Computed properties of BaPbF2Br2 (P4mm)

This crystal was derived from BaSrF2Br2 (P4mm) by replacing Sr by Pb.

Structure relaxed by r2SCAN in the program VASP. Also run on that structure: the hybrid HSE06 (VASP). Relaxed separately: PBEsol (VASP) and the machine-learned potential PET-MAD-S 1.6.

Computing times, on virtual CPUs of a shared Intel Xeon server
Method | k-points | One run
r2SCAN (VASP) | 6×6×3 | 3.5 min on 1 CPU
PBEsol (VASP) | 6×6×3 | 89 s on 1 CPU
revTPSS (VASP) | 6×6×3 | 4 min on 1 CPU
MS1 (VASP) | 6×6×3 | 4.5 min on 1 CPU
HSE06 (VASP) | 3×3×2 | 3.1 min on 1 CPU
DD-r2SCANH (VASP) | 3×3×2 | 3.7 min on 1 CPU
HSE06+BSE (VASP) | 6×6×3 | 10 min on 16 CPUs
PET-MAD-S 1.6 | n/a | under 1 s on 1 CPU
One run is the wall time to compute the 6-atom cell from scratch, at fixed geometry with those k-points, plus any analysis of its bands, orbitals and charges, which differs between methods. One run of DD-r2SCANH (VASP) leaves out the run for its permittivity. The time of a method with +BSE in its name includes its semilocal bands and screening, but not the run whose gap it borrows.

Spin-orbit coupling is left out of the properties listed below, though the crystal holds Pb. The formation energy's elemental references include the Br2 molecule.

Property | Method and value
Band gap (eV) | r2SCAN gives 3.74, HSE06 gives 4.36, PBEsol gives 3.25
Formation energy (eV/atom) | r2SCAN gives −2.713, PBEsol gives −2.472, PET-MAD-S 1.6 gives −2.724
Volume per atom (Å³) | r2SCAN gives 23.81, PBEsol gives 22.95, PET-MAD-S 1.6 gives 23.81
Bulk modulus (GPa) | PBEsol gives 48
Harmonic-mean electron mass (m_e) | r2SCAN gives 0.423, PBEsol gives 0.389
Mean electronic permittivity | PBEsol gives 4.41
Shear modulus (GPa) | PBEsol gives 16
Debye temperature from elasticity (K) | PBEsol gives 186
Highest TO phonon at Γ (cm⁻¹) | r2SCAN gives 268, PBEsol gives 263, PET-MAD-S 1.6 gives 265

In r2SCAN the gap is indirect; the valence edge is mainly Br p; the conduction edge is mainly Pb p. Excitons were added by the Bethe-Salpeter equation (HSE06+BSE, in VASP), on PBEsol bands moved rigidly to the gap of HSE06. The equation's k-mesh and limited bands can put its refractive index 5% off, or 10% near the absorption edge. HSE06's gap is often 1 to 3 eV too narrow in a wide-gap crystal, and about 1 eV in a thin film, which puts the excitons too low by as much, and an index up to 15% too high. In HSE06+BSE, the mean refractive index at 589 nm is 2.27.

At 0 K, r2SCAN finds a vibration that is very soft or unstable.

Tetragonal, P4mm (No. 99), with a = 4.367 Å, c = 7.492 Å
F 2c (0, 1/2, 0.202)
Br 1a (0, 0, 0.537), 1b (1/2, 1/2, 0.834)
Pb 1b (1/2, 1/2, 0.389)
Ba 1a (0, 0, 0.005)